In6P2SbAs3 (Pm)

This crystal was built from In3PAs2 (Pmm2; itself made from InAs by substitution) by replacing 25% of the As by Sb in an ordered pattern.

Method
The DFT code relaxed the cell in r2SCAN, with the DFT code's soft PAW datasets, plane waves to 500 eV, Gaussian smearing of 0.02 eV. That geometry also served for the hybrid HSE06+D4. A copy was also relaxed with PBEsol.

Computing times, on virtual CPUs of a shared Intel Xeon (Granite Rapids) server
Method | k-points | One run
r2SCAN | 6×2×5 | 3.1 min on 2 CPUs
PBEsol | 6×2×5 | 3 min on 1 CPU
HSE06+D4 | 4×1×3 | 10 min on 1 CPU
One run is the wall time to compute the 12-atom cell from scratch, at fixed geometry with those k-points, plus any analysis of its bands, orbitals and charges, which differs between methods.

The formation energy's elemental references include orthorhombic P.

Structure
data_In6P2SbAs3
_symmetry_space_group_name_H-M 'Pm'
_symmetry_Int_Tables_number 6
_cell_length_a 6.104
_cell_length_b 4.323
_cell_length_c 12.997
_cell_angle_alpha 90
_cell_angle_beta 90.02
_cell_angle_gamma 90
loop_
_atom_site_label
_atom_site_fract_x
_atom_site_fract_y
_atom_site_fract_z
P1 0.0013 0 0.6578
P2 0.9979 0 0.3354
Sb1 0.4996 0.5 0.8311
As1 0.9996 0 0.0058
As2 0.5001 0.5 0.1746
As3 0.4991 0.5 0.4954
In1 0.2351 0.5 0.6553
In2 0.7838 0 0.8276
In3 0.2485 0.5 0.0109
In4 0.75 0 0.174
In5 0.2345 0.5 0.3346
In6 0.7504 0 0.4974

Properties
Method | Band gap (eV) | Formation energy (eV/atom) | Volume per atom (Å³)
r2SCAN | 0.00 | −0.340 | 28.58
HSE06+D4 | 0.28 | n/a | n/a
PBEsol | 0.00 | −0.160 | 28.22

It has no band gap in r2SCAN.

Stability
At 0 K, the machine-learned potential SevenNet-l3i5 finds no imaginary vibration in a supercell of 48 atoms. Its r2SCAN energy of mixing from In3PAs2 and In3PSb2 in the Pmm2 structure is +8 meV/atom.